Relaxed structures: NaIn4I5

Biaxial strain was applied to NaIn4I5 in the (0001) plane. Positive strain is tensile. Indices refer to the conventional cell of the ordered crystal (R-3m). On the cubic axes of the simpler crystal in which In and Na aren't told apart, (0001) is of the type {111}. The atoms and the rest of the lattice relaxed, so that the only stress is the imposed one.

NaIn4I5 (R-3m), relaxed in PBEsol:
{"group": "R-3m", "cell": {"a": 4.741, "c": 58.965}, "sites": [["I", "3b", 0, 0, 0.5], ["I", "6c", 0, 0, 0.0986], ["I", "6c", 0, 0, 0.3037], ["In", "6c", 0, 0, 0.2007], ["In", "6c", 0, 0, 0.3978], ["Na", "3a", 0, 0, 0]]}

NaIn4I5 (R-3m), relaxed in r2SCAN:
{"group": "R-3m", "cell": {"a": 4.828, "c": 60.629}, "sites": [["I", "3b", 0, 0, 0.5], ["I", "6c", 0, 0, 0.0982], ["I", "6c", 0, 0, 0.3044], ["In", "6c", 0, 0, 0.2009], ["In", "6c", 0, 0, 0.3973], ["Na", "3a", 0, 0, 0]]}

NaIn4I5 (R-3m), relaxed in r2SCAN+rVV10:
{"group": "R-3m", "cell": {"a": 4.746, "c": 60.352}, "sites": [["I", "3b", 0, 0, 0.5], ["I", "6c", 0, 0, 0.0983], ["I", "6c", 0, 0, 0.3045], ["In", "6c", 0, 0, 0.2009], ["In", "6c", 0, 0, 0.3973], ["Na", "3a", 0, 0, 0]]}

NaIn4I5 (R-3m), +1.2% biaxial strain in the (0001) plane, relaxed in HSE06:
{"group": "R-3m", "cell": {"a": 4.935, "c": 59.894}, "sites": [["I", "3b", 0, 0, 0.5], ["I", "6c", 0, 0, 0.0982], ["I", "6c", 0, 0, 0.3043], ["In", "6c", 0, 0, 0.2009], ["In", "6c", 0, 0, 0.3972], ["Na", "3a", 0, 0, 0]]}

NaIn4I5 (R-3m), +1.2% biaxial strain in the (0001) plane, relaxed in PBEsol:
{"group": "R-3m", "cell": {"a": 4.798, "c": 57.981}, "sites": [["I", "3b", 0, 0, 0.5], ["I", "6c", 0, 0, 0.0987], ["I", "6c", 0, 0, 0.3036], ["In", "6c", 0, 0, 0.2007], ["In", "6c", 0, 0, 0.3979], ["Na", "3a", 0, 0, 0]]}

NaIn4I5 (R-3m), +1.2% biaxial strain in the (0001) plane, relaxed in r2SCAN:
{"group": "R-3m", "cell": {"a": 4.883, "c": 59.763}, "sites": [["I", "3b", 0, 0, 0.5], ["I", "6c", 0, 0, 0.0983], ["I", "6c", 0, 0, 0.3043], ["In", "6c", 0, 0, 0.2009], ["In", "6c", 0, 0, 0.3973], ["Na", "3a", 0, 0, 0]]}

NaIn4I5 (R-3m), +1.2% biaxial strain in the (0001) plane, relaxed in r2SCAN+rVV10:
{"group": "R-3m", "cell": {"a": 4.804, "c": 59.321}, "sites": [["I", "3b", 0, 0, 0.5], ["I", "6c", 0, 0, 0.0983], ["I", "6c", 0, 0, 0.3044], ["In", "6c", 0, 0, 0.2008], ["In", "6c", 0, 0, 0.3974], ["Na", "3a", 0, 0, 0]]}

NaIn4I5 (R-3m), +2.4% biaxial strain in the (0001) plane, relaxed in HSE06:
{"group": "R-3m", "cell": {"a": 4.993, "c": 58.998}, "sites": [["I", "3b", 0, 0, 0.5], ["I", "6c", 0, 0, 0.0982], ["I", "6c", 0, 0, 0.3042], ["In", "6c", 0, 0, 0.2009], ["In", "6c", 0, 0, 0.3973], ["Na", "3a", 0, 0, 0]]}

NaIn4I5 (R-3m), +2.4% biaxial strain in the (0001) plane, relaxed in PBEsol:
{"group": "R-3m", "cell": {"a": 4.855, "c": 56.977}, "sites": [["I", "3b", 0, 0, 0.5], ["I", "6c", 0, 0, 0.0987], ["I", "6c", 0, 0, 0.3036], ["In", "6c", 0, 0, 0.2007], ["In", "6c", 0, 0, 0.3979], ["Na", "3a", 0, 0, 0]]}

NaIn4I5 (R-3m), +2.4% biaxial strain in the (0001) plane, relaxed in r2SCAN:
{"group": "R-3m", "cell": {"a": 4.941, "c": 58.787}, "sites": [["I", "3b", 0, 0, 0.5], ["I", "6c", 0, 0, 0.0983], ["I", "6c", 0, 0, 0.3042], ["In", "6c", 0, 0, 0.2008], ["In", "6c", 0, 0, 0.3974], ["Na", "3a", 0, 0, 0]]}

NaIn4I5 (R-3m), +2.4% biaxial strain in the (0001) plane, relaxed in r2SCAN+rVV10:
{"group": "R-3m", "cell": {"a": 4.861, "c": 58.283}, "sites": [["I", "3b", 0, 0, 0.5], ["I", "6c", 0, 0, 0.0984], ["I", "6c", 0, 0, 0.3043], ["In", "6c", 0, 0, 0.2008], ["In", "6c", 0, 0, 0.3975], ["Na", "3a", 0, 0, 0]]}

NaIn4I5 (R-3m), +3.6% biaxial strain in the (0001) plane, relaxed in HSE06:
{"group": "R-3m", "cell": {"a": 5.052, "c": 58.078}, "sites": [["I", "3b", 0, 0, 0.5], ["I", "6c", 0, 0, 0.0982], ["I", "6c", 0, 0, 0.3042], ["In", "6c", 0, 0, 0.2009], ["In", "6c", 0, 0, 0.3973], ["Na", "3a", 0, 0, 0]]}

NaIn4I5 (R-3m), +3.6% biaxial strain in the (0001) plane, relaxed in PBEsol:
{"group": "R-3m", "cell": {"a": 4.912, "c": 55.945}, "sites": [["I", "3b", 0, 0, 0.5], ["I", "6c", 0, 0, 0.0987], ["I", "6c", 0, 0, 0.3035], ["In", "6c", 0, 0, 0.2006], ["In", "6c", 0, 0, 0.398], ["Na", "3a", 0, 0, 0]]}

NaIn4I5 (R-3m), +3.6% biaxial strain in the (0001) plane, relaxed in r2SCAN:
{"group": "R-3m", "cell": {"a": 4.999, "c": 57.787}, "sites": [["I", "3b", 0, 0, 0.5], ["I", "6c", 0, 0, 0.0984], ["I", "6c", 0, 0, 0.3041], ["In", "6c", 0, 0, 0.2008], ["In", "6c", 0, 0, 0.3976], ["Na", "3a", 0, 0, 0]]}

NaIn4I5 (R-3m), +3.6% biaxial strain in the (0001) plane, relaxed in r2SCAN+rVV10:
{"group": "R-3m", "cell": {"a": 4.918, "c": 57.213}, "sites": [["I", "3b", 0, 0, 0.5], ["I", "6c", 0, 0, 0.0984], ["I", "6c", 0, 0, 0.3042], ["In", "6c", 0, 0, 0.2008], ["In", "6c", 0, 0, 0.3976], ["Na", "3a", 0, 0, 0]]}

NaIn4I5 (R-3m), +3.6% biaxial strain in the (0001) plane, other dimensions held, relaxed in HSE06:
{"group": "R-3m", "cell": {"a": 5.052, "c": 60.781}, "sites": [["I", "3b", 0, 0, 0.5], ["I", "6c", 0, 0, 0.0983], ["I", "6c", 0, 0, 0.304], ["In", "6c", 0, 0, 0.2008], ["In", "6c", 0, 0, 0.3974], ["Na", "3a", 0, 0, 0]]}

NaIn4I5 (R-3m), +3.6% biaxial strain in the (0001) plane, other dimensions held, relaxed in PBEsol:
{"group": "R-3m", "cell": {"a": 4.912, "c": 58.965}, "sites": [["I", "3b", 0, 0, 0.5], ["I", "6c", 0, 0, 0.0988], ["I", "6c", 0, 0, 0.3032], ["In", "6c", 0, 0, 0.2006], ["In", "6c", 0, 0, 0.3982], ["Na", "3a", 0, 0, 0]]}

NaIn4I5 (R-3m), +3.6% biaxial strain in the (0001) plane, other dimensions held, relaxed in r2SCAN:
{"group": "R-3m", "cell": {"a": 4.999, "c": 60.718}, "sites": [["I", "3b", 0, 0, 0.5], ["I", "6c", 0, 0, 0.0984], ["I", "6c", 0, 0, 0.304], ["In", "6c", 0, 0, 0.2008], ["In", "6c", 0, 0, 0.3976], ["Na", "3a", 0, 0, 0]]}

NaIn4I5 (R-3m), +3.6% biaxial strain in the (0001) plane, other dimensions held, relaxed in r2SCAN+rVV10:
{"group": "R-3m", "cell": {"a": 4.918, "c": 60.332}, "sites": [["I", "3b", 0, 0, 0.5], ["I", "6c", 0, 0, 0.0984], ["I", "6c", 0, 0, 0.3041], ["In", "6c", 0, 0, 0.2008], ["In", "6c", 0, 0, 0.3975], ["Na", "3a", 0, 0, 0]]}
